Relaxed structures: PtCu3

In PtCu3, one Pt atom in 8 was replaced by Zn or Ir. All runs used one cell of 32 atoms, in which the atoms and the lattice relaxed.

Zn substituting for Pt in PtCu3 (Pm-3m), 1 in 8, relaxed in PBE:
{"group": "Pm-3m", "cell": {"a": 7.443}, "sites": [["Cu", "12i", 0, 0.2485, 0.2485], ["Cu", "12j", 0.2501, 0.2501, 0.5], ["Pt", "1b", 0.5, 0.5, 0.5], ["Pt", "3c", 0, 0.5, 0.5], ["Pt", "3d", 0, 0, 0.5], ["Zn", "1a", 0, 0, 0]]}

Ir substituting for Pt in PtCu3 (Pm-3m), 1 in 8, relaxed in PBE:
{"group": "Pm-3m", "cell": {"a": 7.447}, "sites": [["Cu", "12i", 0, 0.2488, 0.2488], ["Cu", "12j", 0.2501, 0.2501, 0.5], ["Ir", "1a", 0, 0, 0], ["Pt", "1b", 0.5, 0.5, 0.5], ["Pt", "3c", 0, 0.5, 0.5], ["Pt", "3d", 0, 0, 0.5]]}
